Relaxed structures: CeZnPO

One point defect at a time was put into CeZnPO: O vacancy; P vacancy. The perfect cell has 32 atoms. Its lattice was held, and the atoms relaxed.

A neutral O vacancy in CeZnPO (R-3m), 32-atom cell, spin-polarized, relaxed in PBEsol:
{"group": "R3m", "cell": {"a": 7.861, "c": 30.46}, "sites": [["Ce", "3a", 0, 0, 0.1185], ["Ce", "3a", 0, 0, 0.8838], ["Ce", "9b", 0.0157, 0.5078, 0.1178], ["Ce", "9b", 0.167, 0.334, 0.2145], ["O", "3a", 0, 0, 0.1953], ["O", "9b", 0.0037, 0.5018, 0.8052], ["O", "9b", 0.171, 0.3421, 0.5266], ["P", "3a", 0, 0, 0.3849], ["P", "3a", 0, 0, 0.6139], ["P", "9b", 0.0004, 0.5002, 0.6137], ["P", "9b", 0.0004, 0.5002, 0.3872], ["Zn", "3a", 0, 0, 0.3034], ["Zn", "3a", 0, 0, 0.6986], ["Zn", "9b", 0.0012, 0.5006, 0.3044], ["Zn", "9b", 0.0026, 0.5013, 0.696]]}

A neutral P vacancy in CeZnPO (R-3m), 32-atom cell, spin-polarized, relaxed in PBEsol:
{"group": "R3m", "cell": {"a": 7.861, "c": 30.46}, "sites": [["Ce", "3a", 0, 0, 0.3826], ["Ce", "3a", 0, 0, 0.6182], ["Ce", "9b", 0.0028, 0.5014, 0.3821], ["Ce", "9b", 0.167, 0.3339, 0.9523], ["O", "3a", 0, 0, 0.3063], ["O", "3a", 0, 0, 0.6955], ["O", "9b", 0.0027, 0.5013, 0.3054], ["O", "9b", 0.0039, 0.502, 0.6955], ["P", "3a", 0, 0, 0.8867], ["P", "9b", 0.0025, 0.5012, 0.115], ["P", "9b", 0.0067, 0.5033, 0.886], ["Zn", "3a", 0, 0, 0.1882], ["Zn", "3a", 0, 0, 0.8038], ["Zn", "9b", 0.0041, 0.502, 0.196], ["Zn", "9b", 0.0262, 0.5131, 0.8027]]}
